Crystal record: HfVSe4 (Cmmm)

This crystal was built from HfVO4 (Cmmm; itself made from VO2 by substitution) by replacing O by Se.

We optimised the atoms and lattice with plane-wave PBEsol in VASP, keeping the symmetry.

Computing times, on virtual CPUs of a shared server
Method | k-points | One run
PBEsol (VASP) | 7×7×11 | 2.7 min on 4 CPUs
One run is the wall time to compute the 6-atom cell from scratch, at fixed geometry with those k-points, plus any analysis of its bands, orbitals and charges, which differs between methods.

The density of states is a broadened average over interpolated bands, and can be 20% or more from the value at the Fermi level itself. Bulk HfVSe4 was computed with parallel spins. At its relaxed geometry under PBEsol, the lower of two antiparallel starts ends about 35 meV per magnetic atom higher, and no other order was tried.

Method | Formation energy (eV/atom) | Spin moment per atom (μB) | Volume per atom (Å³) | Density of states at E_F (states/eV per atom)
PBEsol | −0.817 | 0.18 | 22.82 | 0.65

It has no band gap in PBEsol, and the states at the Fermi level are mainly V d and Se p.

data_HfVSe4
_symmetry_space_group_name_H-M 'Cmmm'
_symmetry_Int_Tables_number 65
_cell_length_a 8.653
_cell_length_b 8.771
_cell_length_c 3.608
_cell_angle_alpha 90
_cell_angle_beta 90
_cell_angle_gamma 90
loop_
_atom_site_label
_atom_site_fract_x
_atom_site_fract_y
_atom_site_fract_z
Se1 0.3095 0 0
Se2 0 0.2106 0.5
V1 0 0.5 0.5
Hf1 0 0 0